Crystal record: W5V2 (I4/mmm)

This crystal was derived from Nb5V2 (I4/mmm) by replacing Nb by W.

Method
VASP relaxed the cell in r2SCAN, with PBE PAW potentials (V_sv, W_sv), a 500 eV cutoff, Gaussian smearing of 0.1 eV. A copy was also relaxed with the machine-learned potential PET-OMat-S.

Computing times, on virtual CPUs of a shared Intel Xeon server
Method | k-points | One run
r2SCAN (VASP) | 12×12×12 | 2.7 min on 6 CPUs
MS-B86bl (VASP) | 12×12×12 | 4.3 min on 6 CPUs
LAK (VASP) | 12×12×12 | 6.9 min on 2 CPUs
PET-OMat-S | n/a | under 1 s on 1 CPU
One run is the wall time to compute the 7-atom cell from scratch, at fixed geometry with those k-points, plus any analysis of its bands, orbitals and charges, which differs between methods.

The density of states is a broadened average over interpolated bands, and can be 20% or more from the value at the Fermi level itself.

Properties
Formation energy (eV/atom): r2SCAN gives −0.051, PET-OMat-S gives −0.042
Volume per atom (Å³): r2SCAN gives 15.22, PET-OMat-S gives 15.42
Bulk modulus (GPa): PET-OMat-S gives 259
Density of states at E_F (states/eV per atom): r2SCAN gives 0.51

It has no band gap in r2SCAN, and the states at the Fermi level are mainly V d and W d.

Stability
At 0 K, PET-OMat-S finds no imaginary vibration in a supercell of 28 atoms.

Structure
data_W5V2
_symmetry_space_group_name_H-M 'I4/mmm'
_symmetry_Int_Tables_number 139
_cell_length_a 3.127
_cell_length_b 3.127
_cell_length_c 21.783
_cell_angle_alpha 90
_cell_angle_beta 90
_cell_angle_gamma 90
loop_
_atom_site_label
_atom_site_fract_x
_atom_site_fract_y
_atom_site_fract_z
V1 0 0 0.2839
W1 0 0 0
W2 0 0 0.1466
W3 0 0 0.4265